ScSbGa2YN5 (Imm2)

ScSbGa2YN5 was modelled from In2Ga2AlN5 (I-4m2; itself made from GaN by substitution) by replacing In by Sc, then replacing Al by Y, then replacing 50% of the Sc by Sb in an ordered pattern.

How was it computed?
The geometry is from PBEsol (420 eV cutoff) under symmetry constraints. Values from the machine-learned potential PET-OMAD-S follow a separate relaxation.

Computing times, on virtual CPUs of a shared Intel Xeon (Granite Rapids) server
Method | k-points | One run
PBEsol | 11×11×11 | 5.3 min on 2 CPUs
r2SCAN+SOC | 11×11×11 | 9.8 min on 6 CPUs
HSE06 | 6×6×6 | 4.8 min on 4 CPUs
PET-OMAD-S | n/a | under 1 s on 1 CPU
One run is the wall time to compute the 10-atom cell from scratch, at fixed geometry with those k-points, plus any analysis of its bands, orbitals and charges, which differs between methods.

A machine-learned potential finds that this structure, once disturbed, distorts and gains at least 97 meV per atom. The density of states is a broadened average over interpolated bands, and can be 20% or more from the value at the Fermi level itself.

Where are the atoms?
The crystal is orthorhombic (Imm2). Its primitive cell in POSCAR format:
ScSbGa2YN5
1.0
-1.6955 1.7119 12.4195
1.6955 -1.7119 12.4195
1.6955 1.7119 -12.4195
N Y Ga Sb Sc
5 1 2 1 1
Direct
0.6719 0.1719 0.5
0.2545 0.7545 0.5
0.8381 0.3381 0.5
0.4353 0.9353 0.5
0.0511 0.5511 0.5
0.9928 0.9928 0
0.2135 0.2135 0
0.7964 0.7964 0
0.6099 0.6099 0
0.3863 0.3863 0

What does the calculation predict?
Formation energy (eV/atom): PBEsol gives −0.586, PET-OMAD-S gives −0.640
Volume per atom (Å³): PBEsol gives 14.42, PET-OMAD-S gives 14.34
Density of states within 0.4 eV of E_F (states/eV per atom): PBEsol gives 0.20

It has no band gap in PBEsol.

What is known of its stability?
At 0 K, PET-OMAD-S finds it unstable, with imaginary vibration at the zone centre (down to 200i cm⁻¹).